Relaxed structures: PrNi4Cd

One point defect at a time was put into PrNi4Cd: Pr-on-Cd antisite; Pr vacancy. The perfect cell has 24 atoms. Its lattice was held, and the atoms relaxed.

PrNi4Cd (F-43m), spin-polarized, relaxed in r2SCAN (VASP):
{"group": "F-43m", "cell": {"a": 7.058}, "sites": [["Cd", "4d", 0.25, 0.25, 0.75], ["Ni", "16e", 0.1234, 0.1234, 0.3766], ["Pr", "4a", 0, 0, 0]]}

A neutral Pr-on-Cd antisite in PrNi4Cd (F-43m), 24-atom cell, spin-polarized, relaxed in PBEsol (our DFT code):
{"group": "P-43m", "cell": {"a": 6.955}, "sites": [["Cd", "3d", 0, 0, 0.5], ["Ni", "4e", 0.1253, 0.1253, 0.1253], ["Ni", "12i", 0.1215, 0.3722, 0.3722], ["Pr", "1b", 0.5, 0.5, 0.5], ["Pr", "4e", 0.2561, 0.2561, 0.7439]]}
